Trigonal AlIn2B3P3Sb3 from first principles

AlIn2B3P3Sb3 was built from InGaPSb (Cm; itself made from InSb by substitution) by replacing Ga by B, then replacing 33.3% of the In by Al in an ordered pattern.

We optimised the atoms and lattice with plane-wave HSE06 in VASP, keeping the symmetry. For comparison we relaxed it with r2SCAN (VASP) and the machine-learned potential PET-OMAD-S.

Computing times, on virtual CPUs of a shared Intel Xeon server
Method | k-points | One run
HSE06 (VASP) | 2×2×2 | not given
r2SCAN (VASP) | 4×5×5 | not given
r2SCAN+D3(BJ) (GPAW) | 4×5×5 | 7.7 min on 8 CPUs
HSE03 (VASP) | 3×3×3 | not given
PET-OMAD-S | n/a | under 1 s on 1 CPU
One run is the wall time to compute the 12-atom cell from scratch, at fixed geometry with those k-points, plus any analysis of its bands, orbitals and charges, which differs between methods. Semilocal runs correct the energies, forces and stresses of HSE06 (VASP) and HSE03 (VASP) for a coarse k-mesh, and a single run's time leaves them out.

Spin-orbit coupling is left out of the properties listed below, though the crystal holds Sb. The formation energy's elemental references include orthorhombic P. The HSE06 k-mesh is coarse, which can put its gap about 0.1 eV off.

data_AlIn2B3P3Sb3
_symmetry_space_group_name_H-M 'P31m'
_symmetry_Int_Tables_number 157
_cell_length_a 6.648
_cell_length_b 6.648
_cell_length_c 6.518
_cell_angle_alpha 90
_cell_angle_beta 90
_cell_angle_gamma 120
loop_
_atom_site_label
_atom_site_fract_x
_atom_site_fract_y
_atom_site_fract_z
P1 0 0.682 0.1821
B1 0 0.6707 0.4863
Al1 0 0 0.0394
In1 0.3333 0.6667 0.0225
Sb1 0 0 0.6182
Sb2 0.3333 0.6667 0.596

Property | Method and value
Band gap (eV) | HSE06 gives 1.08, r2SCAN gives 0.66
Formation energy (eV/atom) | HSE06 gives −0.004, r2SCAN gives −0.019, PET-OMAD-S gives 0.063
Volume per atom (Å³) | HSE06 gives 20.79, r2SCAN gives 21.02, PET-OMAD-S gives 20.61
Bulk modulus (GPa) | HSE06 gives 85, r2SCAN gives 82, PET-OMAD-S gives 78

In HSE06 the gap is indirect; the valence edge is mainly Sb p and P p. PBEsol+D3(BJ) in the program GPAW disagrees on the band gap, giving 0.38 eV.

At 0 K, PBEsol in the program VASP finds no imaginary vibration at the zone centre. Its HSE06 energy of mixing from InBPSb and AlBPSb in the P3m1 structure is −5 meV/atom.